Relaxed structures: Sc3Rh2

The outermost plane of Sc on both faces of a (0001) film of Sc3Rh2 was replaced by Zr, Lu or Hf. The film has 10 atoms in its cell. They relaxed, at the in-plane lattice that an earlier step gave it.

A (0001) film of Sc3Rh2, about 11 Å thick, relaxed in PBEsol (VASP):
10
Lattice="4.4629 0 0 -2.2315 3.865 0 0 0 22.2612" pbc="T T F"
Sc 0 2.577 6.592
Rh 2.231 1.288 7.539
Sc 0 0 8.433
Rh 0 2.577 9.24
Sc 2.231 1.288 10.245
Sc 0 2.577 12.016
Rh 2.231 1.288 13.022
Sc 0 0 13.828
Rh 0 2.577 14.722
Sc 2.231 1.288 15.67

A (0001) film of Sc3Rh2, about 11 Å thick, relaxed in r2SCAN (VASP):
10
Lattice="4.4629 0 0 -2.2315 3.865 0 0 0 22.2612" pbc="T T F"
Sc 0 2.577 6.467
Rh 2.231 1.288 7.436
Sc 0 0 8.356
Rh 0 2.577 9.205
Sc 2.231 1.288 10.216
Sc 0 2.577 12.045
Rh 2.231 1.288 13.056
Sc 0 0 13.906
Rh 0 2.577 14.825
Sc 2.231 1.288 15.794

A (0001) film of Sc3Rh2, about 11 Å thick, with Zr for the outermost Sc, relaxed in PBEsol (VASP):
10
Lattice="4.4629 0 0 -2.2315 3.865 0 0 0 22.0779" pbc="T T F"
Zr 0 2.577 6.493
Rh 2.231 1.288 7.371
Sc 0 0 8.345
Rh 0 2.577 9.095
Sc 2.231 1.288 10.154
Sc 0 2.577 11.924
Rh 2.231 1.288 12.982
Sc 0 0 13.733
Rh 0 2.577 14.707
Zr 2.231 1.288 15.585

A (0001) film of Sc3Rh2, about 11 Å thick, with Zr for the outermost Sc, relaxed in r2SCAN (VASP):
10
Lattice="4.4629 0 0 -2.2315 3.865 0 0 0 22.0779" pbc="T T F"
Zr 0 2.577 6.387
Rh 2.231 1.288 7.277
Sc 0 0 8.281
Rh 0 2.577 9.057
Sc 2.231 1.288 10.129
Sc 0 2.577 11.949
Rh 2.231 1.288 13.021
Sc 0 0 13.797
Rh 0 2.577 14.801
Zr 2.231 1.288 15.691

A (0001) film of Sc3Rh2, about 11 Å thick, with Lu for the outermost Sc, relaxed in PBEsol (VASP):
10
Lattice="4.4629 0 0 -2.2315 3.865 0 0 0 22.0779" pbc="T T F"
Lu 0 2.577 6.337
Rh 2.231 1.288 7.431
Sc 0 0 8.344
Rh 0 2.577 9.147
Sc 2.231 1.288 10.158
Sc 0 2.577 11.92
Rh 2.231 1.288 12.931
Sc 0 0 13.734
Rh 0 2.577 14.647
Lu 2.231 1.288 15.741

A (0001) film of Sc3Rh2, about 11 Å thick, with Lu for the outermost Sc, relaxed in r2SCAN (VASP):
10
Lattice="4.4629 0 0 -2.2315 3.865 0 0 0 22.0779" pbc="T T F"
Lu 0 2.577 6.22
Rh 2.231 1.288 7.332
Sc 0 0 8.27
Rh 0 2.577 9.118
Sc 2.231 1.288 10.131
Sc 0 2.577 11.947
Rh 2.231 1.288 12.96
Sc 0 0 13.808
Rh 0 2.577 14.746
Lu 2.231 1.288 15.858

A (0001) film of Sc3Rh2, about 11 Å thick, with Hf for the outermost Sc, relaxed in PBEsol (VASP):
10
Lattice="4.4629 0 0 -2.2315 3.865 0 0 0 22.0779" pbc="T T F"
Hf 0 2.577 6.524
Rh 2.231 1.288 7.352
Sc 0 0 8.327
Rh 0 2.577 9.086
Sc 2.231 1.288 10.14
Sc 0 2.577 11.938
Rh 2.231 1.288 12.992
Sc 0 0 13.751
Rh 0 2.577 14.726
Hf 2.231 1.288 15.554

A (0001) film of Sc3Rh2, about 11 Å thick, with Hf for the outermost Sc, relaxed in r2SCAN (VASP):
10
Lattice="4.4629 0 0 -2.2315 3.865 0 0 0 22.0779" pbc="T T F"
Hf 0 2.577 6.424
Rh 2.231 1.288 7.257
Sc 0 0 8.26
Rh 0 2.577 9.045
Sc 2.231 1.288 10.114
Sc 0 2.577 11.964
Rh 2.231 1.288 13.033
Sc 0 0 13.818
Rh 0 2.577 14.82
Hf 2.231 1.288 15.653
